Relaxed structures: Cd4ZnHgTe6

A uniaxial stress strained Cd4ZnHgTe6 along [010]. Positive strain is tensile. Indices refer to the conventional cell of the ordered crystal (Pm). The atoms and the rest of the lattice relaxed, so that the only stress is the imposed one.

Cd4ZnHgTe6 (Pm), +0.75% uniaxial strain along [010], relaxed in r2SCAN (VASP):
{"group": "Pm", "cell": {"a": 7.922, "b": 4.616, "c": 11.224, "beta": 90.19}, "sites": [["Cd", "1a", 0.3292, 0, 0.6665], ["Cd", "1a", 0.6701, 0, 0.3348], ["Cd", "1b", 0.1629, 0.5, 0.3259], ["Cd", "1b", 0.5001, 0.5, 0.9981], ["Hg", "1b", 0.8355, 0.5, 0.6761], ["Te", "1a", 0.319, 0, 0.9195], ["Te", "1a", 0.668, 0, 0.5873], ["Te", "1a", 0.9992, 0, 0.236], ["Te", "1b", 0.1653, 0.5, 0.578], ["Te", "1b", 0.5021, 0.5, 0.2506], ["Te", "1b", 0.848, 0.5, 0.9282], ["Zn", "1a", 0.0007, 0, 0.9991]]}

Cd4ZnHgTe6 (Pm), +0.75% uniaxial strain along [010], relaxed in PBEsol (Quantum ESPRESSO):
{"group": "Pm", "cell": {"a": 7.854, "b": 4.581, "c": 11.128, "beta": 90.22}, "sites": [["Cd", "1a", 0.3296, 0, 0.6665], ["Cd", "1a", 0.6698, 0, 0.3345], ["Cd", "1b", 0.1628, 0.5, 0.3262], ["Cd", "1b", 0.5001, 0.5, 0.998], ["Hg", "1b", 0.8354, 0.5, 0.6758], ["Te", "1a", 0.3195, 0, 0.9195], ["Te", "1a", 0.6679, 0, 0.587], ["Te", "1a", 0.9992, 0, 0.2364], ["Te", "1b", 0.1657, 0.5, 0.5783], ["Te", "1b", 0.5019, 0.5, 0.2505], ["Te", "1b", 0.8477, 0.5, 0.9284], ["Zn", "1a", 0.0004, 0, 0.9989]]}

Cd4ZnHgTe6 (Pm), +1.5% uniaxial strain along [010], relaxed in r2SCAN (VASP):
{"group": "Pm", "cell": {"a": 7.895, "b": 4.65, "c": 11.206, "beta": 90.47}, "sites": [["Cd", "1a", 0.3286, 0, 0.6661], ["Cd", "1a", 0.6694, 0, 0.3345], ["Cd", "1b", 0.1623, 0.5, 0.3256], ["Cd", "1b", 0.4998, 0.5, 0.9979], ["Hg", "1b", 0.8349, 0.5, 0.6759], ["Te", "1a", 0.3196, 0, 0.9196], ["Te", "1a", 0.6684, 0, 0.5875], ["Te", "1a", 0.9996, 0, 0.2363], ["Te", "1b", 0.1657, 0.5, 0.5783], ["Te", "1b", 0.5025, 0.5, 0.2508], ["Te", "1b", 0.8485, 0.5, 0.9285], ["Zn", "1a", 0.0007, 0, 0.999]]}

Cd4ZnHgTe6 (Pm), +1.5% uniaxial strain along [010], relaxed in PBEsol (Quantum ESPRESSO):
{"group": "Pm", "cell": {"a": 7.827, "b": 4.615, "c": 11.109, "beta": 90.49}, "sites": [["Cd", "1a", 0.3291, 0, 0.6662], ["Cd", "1a", 0.6691, 0, 0.3342], ["Cd", "1b", 0.1622, 0.5, 0.3259], ["Cd", "1b", 0.4997, 0.5, 0.9977], ["Hg", "1b", 0.8349, 0.5, 0.6756], ["Te", "1a", 0.32, 0, 0.9196], ["Te", "1a", 0.6685, 0, 0.5872], ["Te", "1a", 0.9995, 0, 0.2367], ["Te", "1b", 0.1662, 0.5, 0.5786], ["Te", "1b", 0.5023, 0.5, 0.2507], ["Te", "1b", 0.8482, 0.5, 0.9287], ["Zn", "1a", 0.0003, 0, 0.9988]]}

Cd4ZnHgTe6 (Pm), +2.25% uniaxial strain along [010], relaxed in r2SCAN (VASP):
{"group": "Pm", "cell": {"a": 7.867, "b": 4.684, "c": 11.188, "beta": 90.76}, "sites": [["Cd", "1a", 0.3284, 0, 0.6659], ["Cd", "1a", 0.669, 0, 0.3343], ["Cd", "1b", 0.1619, 0.5, 0.3254], ["Cd", "1b", 0.499, 0.5, 0.9977], ["Hg", "1b", 0.8348, 0.5, 0.6756], ["Te", "1a", 0.0001, 0, 0.2365], ["Te", "1a", 0.3196, 0, 0.9198], ["Te", "1a", 0.6692, 0, 0.5877], ["Te", "1b", 0.1665, 0.5, 0.5785], ["Te", "1b", 0.5032, 0.5, 0.2511], ["Te", "1b", 0.8486, 0.5, 0.9287], ["Zn", "1a", 0.9998, 0, 0.9988]]}

Cd4ZnHgTe6 (Pm), +2.25% uniaxial strain along [010], relaxed in PBEsol (Quantum ESPRESSO):
{"group": "Pm", "cell": {"a": 7.801, "b": 4.649, "c": 11.091, "beta": 90.77}, "sites": [["Cd", "1a", 0.3286, 0, 0.6658], ["Cd", "1a", 0.6684, 0, 0.334], ["Cd", "1b", 0.1616, 0.5, 0.3257], ["Cd", "1b", 0.4993, 0.5, 0.9974], ["Hg", "1b", 0.8344, 0.5, 0.6754], ["Te", "1a", 0.3205, 0, 0.9198], ["Te", "1a", 0.669, 0, 0.5874], ["Te", "1a", 0.9999, 0, 0.237], ["Te", "1b", 0.1667, 0.5, 0.5788], ["Te", "1b", 0.5028, 0.5, 0.2509], ["Te", "1b", 0.8488, 0.5, 0.929], ["Zn", "1a", 0.0001, 0, 0.9988]]}

Cd4ZnHgTe6 (Pm), +2.25% uniaxial strain along [010], other dimensions held, relaxed in r2SCAN (VASP):
{"group": "Pm", "cell": {"a": 7.947, "b": 4.684, "c": 11.242, "beta": 90.07}, "sites": [["Cd", "1a", 0.3285, 0, 0.3343], ["Cd", "1a", 0.6683, 0, 0.6658], ["Cd", "1b", 0.1618, 0.5, 0.6745], ["Cd", "1b", 0.4993, 0.5, 0.0023], ["Hg", "1b", 0.8347, 0.5, 0.3245], ["Te", "1a", 0.3201, 0, 0.0803], ["Te", "1a", 0.669, 0, 0.4124], ["Te", "1a", 0.9997, 0, 0.7633], ["Te", "1b", 0.1665, 0.5, 0.4214], ["Te", "1b", 0.5025, 0.5, 0.749], ["Te", "1b", 0.8488, 0.5, 0.0715], ["Zn", "1a", 0.0008, 0, 0.0008]]}

Cd4ZnHgTe6 (Pm), +2.25% uniaxial strain along [010], other dimensions held, relaxed in PBEsol (Quantum ESPRESSO):
{"group": "Pm", "cell": {"a": 7.881, "b": 4.649, "c": 11.147, "beta": 90.04}, "sites": [["Cd", "1a", 0.329, 0, 0.3341], ["Cd", "1a", 0.6681, 0, 0.666], ["Cd", "1b", 0.1617, 0.5, 0.6742], ["Cd", "1b", 0.4993, 0.5, 0.0024], ["Hg", "1b", 0.8346, 0.5, 0.3249], ["Te", "1a", 0.3206, 0, 0.0802], ["Te", "1a", 0.6691, 0, 0.4127], ["Te", "1a", 0.9997, 0, 0.7628], ["Te", "1b", 0.1669, 0.5, 0.4211], ["Te", "1b", 0.5024, 0.5, 0.7491], ["Te", "1b", 0.8484, 0.5, 0.0714], ["Zn", "1a", 0.0002, 0, 0.001]]}
